Relaxed structures: GeBi4Te7

In GeBi4Te7, one Te atom in 21 (site 2 of 4) was replaced by Sb or I. All runs used one cell of 36 atoms, in which the atoms and the lattice relaxed.

GeBi4Te7 (P-3m1), relaxed in rev-vdW-DF2 (VASP):
{"group": "P-3m1", "cell": {"a": 4.391, "c": 23.861}, "sites": [["Bi", "2d", "1/3", "2/3", 0.5861], ["Bi", "2d", "1/3", "2/3", 0.8439], ["Ge", "1a", 0, 0, 0], ["Te", "1b", 0, 0, 0.5], ["Te", "2c", 0, 0, 0.2298], ["Te", "2d", "1/3", "2/3", 0.069], ["Te", "2d", "1/3", "2/3", 0.3402]]}

Sb substituting for Te (site 2 of 4) in GeBi4Te7 (P-3m1), 1 in 21, relaxed in rev-vdW-DF2 (VASP):
{"group": "P-31m", "cell": {"a": 7.584, "c": 23.798}, "sites": [["Bi", "6k", 0, 0.3254, 0.5846], ["Bi", "6k", 0, 0.3324, 0.8423], ["Ge", "1a", 0, 0, 0], ["Ge", "2c", "1/3", "2/3", 0], ["Sb", "1b", 0, 0, 0.5], ["Te", "2d", "1/3", "2/3", 0.5], ["Te", "2e", 0, 0, 0.2324], ["Te", "4h", "1/3", "2/3", 0.2316], ["Te", "6k", 0, 0.3324, 0.3402], ["Te", "6k", 0, 0.3335, 0.0693]]}

I substituting for Te (site 2 of 4) in GeBi4Te7 (P-3m1), 1 in 21, relaxed in rev-vdW-DF2 (VASP) (doubtful):
{"group": "P-31m", "cell": {"a": 7.654, "c": 23.831}, "sites": [["Bi", "6k", 0, 0.335, 0.8457], ["Bi", "6k", 0, 0.3476, 0.5898], ["Ge", "1a", 0, 0, 0], ["Ge", "2c", "1/3", "2/3", 0], ["I", "1b", 0, 0, 0.5], ["Te", "2d", "1/3", "2/3", 0.5], ["Te", "2e", 0, 0, 0.2266], ["Te", "4h", "1/3", "2/3", 0.2278], ["Te", "6k", 0, 0.3304, 0.3384], ["Te", "6k", 0, 0.3328, 0.0685]]}
